Relaxed structures: ZnGeO3

In ZnGeO3, one Zn atom in 8 was replaced by Si, Sn or Te. All runs used one cell of 40 atoms, in which the atoms and the lattice relaxed.

ZnGeO3 (R-3), relaxed in r2SCAN+SOC:
{"group": "R-3", "cell": {"a": 4.966, "c": 13.851}, "sites": [["Ge", "6c", 0, 0, 0.3437], ["O", "18f", 0.015, 0.3765, 0.9237], ["Zn", "6c", 0, 0, 0.1326]]}

Si substituting for Zn in ZnGeO3 (R-3), 1 in 8, relaxed in HSE06:
{"group": "R3", "cell": {"a": 9.9, "c": 14.378}, "sites": [["Ge", "3a", 0, 0, 0.3481], ["Ge", "3a", 0, 0, 0.6587], ["Ge", "9b", 0.0006, 0.5046, 0.659], ["Ge", "9b", 0.0014, 0.4998, 0.3362], ["O", "9b", 0.0005, 0.6931, 0.0762], ["O", "9b", 0.0041, 0.1663, 0.0631], ["O", "9b", 0.0146, 0.1621, 0.7395], ["O", "9b", 0.0165, 0.3498, 0.5941], ["O", "9b", 0.0219, 0.8498, 0.5922], ["O", "9b", 0.1485, 0.675, 0.5862], ["O", "9b", 0.1607, 0.1581, 0.2758], ["O", "9b", 0.1789, 0.4845, 0.0831], ["Si", "3a", 0, 0, 0.1177], ["Zn", "3a", 0, 0, 0.8692], ["Zn", "9b", 0.0012, 0.5014, 0.8709], ["Zn", "9b", 0.1615, 0.8274, 0.4591]]}

Si substituting for Zn in ZnGeO3 (R-3), 1 in 8, relaxed in PBEsol:
{"group": "R3", "cell": {"a": 9.977, "c": 14.134}, "sites": [["Ge", "3a", 0, 0, 0.3465], ["Ge", "3a", 0, 0, 0.6581], ["Ge", "9b", 0.0013, 0.5008, 0.3389], ["Ge", "9b", 0.1626, 0.8289, 0.9903], ["O", "9b", 0.0036, 0.6909, 0.0774], ["O", "9b", 0.0044, 0.1665, 0.0701], ["O", "9b", 0.0144, 0.161, 0.7423], ["O", "9b", 0.019, 0.3494, 0.5926], ["O", "9b", 0.0226, 0.8496, 0.5905], ["O", "9b", 0.1509, 0.6757, 0.5864], ["O", "9b", 0.1595, 0.1537, 0.267], ["O", "9b", 0.1787, 0.4858, 0.0816], ["Si", "3a", 0, 0, 0.1208], ["Zn", "3a", 0, 0, 0.8678], ["Zn", "9b", 0.1636, 0.8296, 0.4614], ["Zn", "9b", 0.1679, 0.8321, 0.2038]]}

Si substituting for Zn in ZnGeO3 (R-3), 1 in 8, relaxed in r2SCAN:
{"group": "R3", "cell": {"a": 9.915, "c": 14.286}, "sites": [["Ge", "3a", 0, 0, 0.3481], ["Ge", "3a", 0, 0, 0.6581], ["Ge", "9b", 0.0003, 0.5046, 0.6583], ["Ge", "9b", 0.0016, 0.5, 0.3369], ["O", "9b", 0.0009, 0.6925, 0.077], ["O", "9b", 0.0043, 0.1661, 0.0649], ["O", "9b", 0.0141, 0.1616, 0.7404], ["O", "9b", 0.0168, 0.3496, 0.5933], ["O", "9b", 0.022, 0.8496, 0.5914], ["O", "9b", 0.1493, 0.6753, 0.5859], ["O", "9b", 0.1603, 0.1579, 0.2742], ["O", "9b", 0.1785, 0.4843, 0.0833], ["Si", "3a", 0, 0, 0.1177], ["Zn", "3a", 0, 0, 0.8673], ["Zn", "9b", 0.0005, 0.501, 0.87], ["Zn", "9b", 0.1618, 0.8278, 0.4606]]}

Si substituting for Zn in ZnGeO3 (R-3), 1 in 8, relaxed in r2SCAN+SOC:
{"group": "R3", "cell": {"a": 9.914, "c": 14.287}, "sites": [["Ge", "3a", 0, 0, 0.3482], ["Ge", "3a", 0, 0, 0.6581], ["Ge", "9b", 0.0002, 0.5047, 0.6583], ["Ge", "9b", 0.0015, 0.4999, 0.3369], ["O", "9b", 0.0009, 0.6926, 0.077], ["O", "9b", 0.0042, 0.1661, 0.0648], ["O", "9b", 0.014, 0.1616, 0.7404], ["O", "9b", 0.0167, 0.3496, 0.5934], ["O", "9b", 0.0221, 0.8497, 0.5914], ["O", "9b", 0.1493, 0.6753, 0.5859], ["O", "9b", 0.1603, 0.1581, 0.2744], ["O", "9b", 0.1786, 0.4843, 0.0834], ["Si", "3a", 0, 0, 0.1177], ["Zn", "3a", 0, 0, 0.8673], ["Zn", "9b", 0.0005, 0.501, 0.8698], ["Zn", "9b", 0.1617, 0.8278, 0.4606]]}

Sn substituting for Zn in ZnGeO3 (R-3), 1 in 8, relaxed in HSE06:
{"group": "R3", "cell": {"a": 9.999, "c": 14.313}, "sites": [["Ge", "3a", 0, 0, 0.3516], ["Ge", "3a", 0, 0, 0.6583], ["Ge", "9b", 0.0035, 0.5001, 0.3376], ["Ge", "9b", 0.1668, 0.8325, 0.991], ["O", "9b", 0.0027, 0.6919, 0.0759], ["O", "9b", 0.006, 0.2024, 0.0693], ["O", "9b", 0.0125, 0.1576, 0.7387], ["O", "9b", 0.0184, 0.3481, 0.5881], ["O", "9b", 0.0234, 0.8506, 0.5914], ["O", "9b", 0.1525, 0.6737, 0.5919], ["O", "9b", 0.1608, 0.1546, 0.2702], ["O", "9b", 0.1736, 0.0224, 0.4131], ["Sn", "3a", 0, 0, 0.1339], ["Zn", "3a", 0, 0, 0.8689], ["Zn", "9b", 0.1655, 0.8301, 0.4588], ["Zn", "9b", 0.1702, 0.3405, 0.2031]]}

Sn substituting for Zn in ZnGeO3 (R-3), 1 in 8, relaxed in PBEsol:
{"group": "R3", "cell": {"a": 10.049, "c": 14.162}, "sites": [["Ge", "3a", 0, 0, 0.3521], ["Ge", "3a", 0, 0, 0.6575], ["Ge", "9b", 0.0037, 0.5008, 0.339], ["Ge", "9b", 0.1671, 0.3344, 0.9901], ["O", "9b", 0.0044, 0.6912, 0.0771], ["O", "9b", 0.0066, 0.2042, 0.0724], ["O", "9b", 0.0121, 0.1567, 0.7405], ["O", "9b", 0.0199, 0.3476, 0.5867], ["O", "9b", 0.0231, 0.8497, 0.5898], ["O", "9b", 0.1535, 0.6742, 0.5911], ["O", "9b", 0.1598, 0.153, 0.2664], ["O", "9b", 0.1738, 0.0215, 0.4134], ["Sn", "3a", 0, 0, 0.1342], ["Zn", "3a", 0, 0, 0.8679], ["Zn", "9b", 0.1662, 0.8304, 0.4604], ["Zn", "9b", 0.1699, 0.3406, 0.2026]]}

Sn substituting for Zn in ZnGeO3 (R-3), 1 in 8, relaxed in r2SCAN:
{"group": "R3", "cell": {"a": 10.014, "c": 14.213}, "sites": [["Ge", "3a", 0, 0, 0.3519], ["Ge", "3a", 0, 0, 0.6577], ["Ge", "9b", 0.0038, 0.5006, 0.3385], ["Ge", "9b", 0.1672, 0.3344, 0.9904], ["O", "9b", 0.0034, 0.6914, 0.0767], ["O", "9b", 0.0063, 0.204, 0.0709], ["O", "9b", 0.0121, 0.157, 0.7396], ["O", "9b", 0.019, 0.3477, 0.5872], ["O", "9b", 0.0231, 0.85, 0.5906], ["O", "9b", 0.1532, 0.6738, 0.5917], ["O", "9b", 0.1605, 0.154, 0.2684], ["O", "9b", 0.1734, 0.0217, 0.4133], ["Sn", "3a", 0, 0, 0.1335], ["Zn", "3a", 0, 0, 0.8673], ["Zn", "9b", 0.166, 0.8305, 0.4606], ["Zn", "9b", 0.1701, 0.3402, 0.2021]]}

Sn substituting for Zn in ZnGeO3 (R-3), 1 in 8, relaxed in r2SCAN+SOC:
{"group": "R3", "cell": {"a": 10.012, "c": 14.217}, "sites": [["Ge", "3a", 0, 0, 0.352], ["Ge", "3a", 0, 0, 0.6577], ["Ge", "9b", 0.0038, 0.5006, 0.3385], ["Ge", "9b", 0.1672, 0.8327, 0.9904], ["O", "9b", 0.0034, 0.6914, 0.0767], ["O", "9b", 0.0062, 0.2037, 0.0708], ["O", "9b", 0.0121, 0.1571, 0.7395], ["O", "9b", 0.0189, 0.3477, 0.5872], ["O", "9b", 0.0231, 0.85, 0.5906], ["O", "9b", 0.1531, 0.6739, 0.5916], ["O", "9b", 0.1605, 0.1541, 0.2685], ["O", "9b", 0.1735, 0.0218, 0.4133], ["Sn", "3a", 0, 0, 0.1335], ["Zn", "3a", 0, 0, 0.8674], ["Zn", "9b", 0.1659, 0.8304, 0.4605], ["Zn", "9b", 0.1701, 0.8299, 0.2021]]}

Te substituting for Zn in ZnGeO3 (R-3), 1 in 8, relaxed in HSE06:
{"group": "R3", "cell": {"a": 10.043, "c": 14.187}, "sites": [["Ge", "3a", 0, 0, 0.342], ["Ge", "3a", 0, 0, 0.6599], ["Ge", "9b", 0.0082, 0.5031, 0.3383], ["Ge", "9b", 0.1685, 0.8285, 0.9915], ["O", "9b", 0.0031, 0.6936, 0.0766], ["O", "9b", 0.007, 0.2111, 0.0789], ["O", "9b", 0.0115, 0.1583, 0.7382], ["O", "9b", 0.0206, 0.8498, 0.591], ["O", "9b", 0.0232, 0.3517, 0.5908], ["O", "9b", 0.1444, 0.674, 0.5905], ["O", "9b", 0.1612, 0.1545, 0.2666], ["O", "9b", 0.1712, 0.0204, 0.4096], ["Te", "3a", 0, 0, 0.0941], ["Zn", "3a", 0, 0, 0.8947], ["Zn", "9b", 0.1644, 0.8298, 0.4593], ["Zn", "9b", 0.1654, 0.3355, 0.2051]]}

Te substituting for Zn in ZnGeO3 (R-3), 1 in 8, relaxed in PBEsol:
{"group": "R3", "cell": {"a": 10.085, "c": 14.056}, "sites": [["Ge", "3a", 0, 0, 0.3423], ["Ge", "3a", 0, 0, 0.6601], ["Ge", "9b", 0.0082, 0.5032, 0.339], ["Ge", "9b", 0.1684, 0.8285, 0.9904], ["O", "9b", 0.0041, 0.6937, 0.0779], ["O", "9b", 0.0077, 0.2123, 0.0807], ["O", "9b", 0.0112, 0.1579, 0.7402], ["O", "9b", 0.0206, 0.8496, 0.5897], ["O", "9b", 0.0235, 0.3509, 0.5892], ["O", "9b", 0.1447, 0.6748, 0.5884], ["O", "9b", 0.1607, 0.1545, 0.2644], ["O", "9b", 0.1716, 0.02, 0.4105], ["Te", "3a", 0, 0, 0.0959], ["Zn", "3a", 0, 0, 0.8956], ["Zn", "9b", 0.1644, 0.8296, 0.46], ["Zn", "9b", 0.1661, 0.3369, 0.205]]}

Te substituting for Zn in ZnGeO3 (R-3), 1 in 8, relaxed in r2SCAN:
{"group": "R3", "cell": {"a": 10.055, "c": 14.092}, "sites": [["Ge", "3a", 0, 0, 0.3425], ["Ge", "3a", 0, 0, 0.6598], ["Ge", "9b", 0.0083, 0.5033, 0.3389], ["Ge", "9b", 0.1686, 0.8286, 0.9907], ["O", "9b", 0.0035, 0.6937, 0.0774], ["O", "9b", 0.007, 0.2121, 0.0798], ["O", "9b", 0.0113, 0.1577, 0.7398], ["O", "9b", 0.0206, 0.8497, 0.5906], ["O", "9b", 0.0229, 0.3507, 0.59], ["O", "9b", 0.1447, 0.6743, 0.5893], ["O", "9b", 0.1611, 0.1551, 0.2661], ["O", "9b", 0.1713, 0.0203, 0.4104], ["Te", "3a", 0, 0, 0.0941], ["Zn", "3a", 0, 0, 0.8902], ["Zn", "9b", 0.1642, 0.8299, 0.4606], ["Zn", "9b", 0.166, 0.336, 0.2041]]}

Te substituting for Zn in ZnGeO3 (R-3), 1 in 8, relaxed in r2SCAN+SOC:
{"group": "R3", "cell": {"a": 10.054, "c": 14.091}, "sites": [["Ge", "3a", 0, 0, 0.3424], ["Ge", "3a", 0, 0, 0.6597], ["Ge", "9b", 0.0081, 0.5032, 0.3391], ["Ge", "9b", 0.1686, 0.8289, 0.9907], ["O", "9b", 0.0035, 0.6936, 0.0775], ["O", "9b", 0.007, 0.2126, 0.0798], ["O", "9b", 0.0113, 0.1575, 0.74], ["O", "9b", 0.0206, 0.8496, 0.5907], ["O", "9b", 0.0228, 0.3505, 0.59], ["O", "9b", 0.1453, 0.6742, 0.5897], ["O", "9b", 0.1613, 0.155, 0.2661], ["O", "9b", 0.1711, 0.0202, 0.4104], ["Te", "3a", 0, 0, 0.0944], ["Zn", "3a", 0, 0, 0.8878], ["Zn", "9b", 0.1641, 0.8302, 0.4604], ["Zn", "9b", 0.166, 0.3358, 0.2042]]}
